Relaxed structures: Mo3Ru5

In strained Mo3Ru5, one Mo atom in 12 (next to 4 Mo and 8 Ru) was replaced by W or Pb. All runs used one cell of 32 atoms, in which the atoms and the lattice normal to the strained plane relaxed.

Mo3Ru5 (Pmm2), under +3% of biaxial strain in the (001) plane ({10-10} on the underlying hexagonal axes), relaxed in PBE (Quantum ESPRESSO):
{"group": "Pmm2", "cell": {"a": 2.857, "b": 9.055, "c": 4.644}, "sites": [["Mo", "1c", 0.5, 0, 0.808], ["Mo", "2h", 0.5, 0.2558, 0.1777], ["Ru", "1a", 0, 0, 0.3111], ["Ru", "1b", 0, 0.5, 0.3312], ["Ru", "1d", 0.5, 0.5, 0.8307], ["Ru", "2g", 0, 0.2533, 0.6818]]}

W substituting for Mo (next to 4 Mo and 8 Ru) in Mo3Ru5 (Pmm2), under +3% of biaxial strain in the (001) plane ({10-10} on the underlying hexagonal axes), 1 in 12, relaxed in PBE (Quantum ESPRESSO):
{"group": "Amm2", "cell": {"a": 9.055, "b": 11.429, "c": 9.284}, "sites": [["Mo", "2a", 0, 0, 0.2182], ["Mo", "4c", 0.2544, 0, 0.0374], ["Mo", "4c", 0.2631, 0, 0.5346], ["Mo", "4d", 0, 0.2375, 0.2232], ["Mo", "8f", 0.2552, 0.2451, 0.036], ["Ru", "2b", 0.5, 0, 0.2092], ["Ru", "2b", 0.5, 0, 0.7092], ["Ru", "4d", 0, 0.1245, 0.4778], ["Ru", "4d", 0, 0.1258, 0.9647], ["Ru", "4e", 0.5, 0.1246, 0.9582], ["Ru", "4e", 0.5, 0.1262, 0.4586], ["Ru", "4e", 0.5, 0.2482, 0.2088], ["Ru", "8f", 0.2524, 0.1254, 0.7808], ["Ru", "8f", 0.2526, 0.1251, 0.2863], ["W", "2a", 0, 0, 0.7246]]}

Pb substituting for Mo (next to 4 Mo and 8 Ru) in Mo3Ru5 (Pmm2), under +3% of biaxial strain in the (001) plane ({10-10} on the underlying hexagonal axes), 1 in 12, relaxed in PBE (Quantum ESPRESSO):
{"group": "Amm2", "cell": {"a": 9.055, "b": 11.429, "c": 9.352}, "sites": [["Mo", "2a", 0, 0, 0.2167], ["Mo", "4c", 0.257, 0, 0.0384], ["Mo", "4c", 0.2682, 0, 0.5342], ["Mo", "4d", 0, 0.2353, 0.2233], ["Mo", "8f", 0.2537, 0.2445, 0.0366], ["Pb", "2a", 0, 0, 0.7212], ["Ru", "2b", 0.5, 0, 0.207], ["Ru", "2b", 0.5, 0, 0.7101], ["Ru", "4d", 0, 0.1252, 0.4645], ["Ru", "4d", 0, 0.1283, 0.9725], ["Ru", "4e", 0.5, 0.1252, 0.458], ["Ru", "4e", 0.5, 0.1272, 0.9589], ["Ru", "4e", 0.5, 0.2476, 0.2092], ["Ru", "8f", 0.2535, 0.1237, 0.2858], ["Ru", "8f", 0.2606, 0.1286, 0.7843]]}
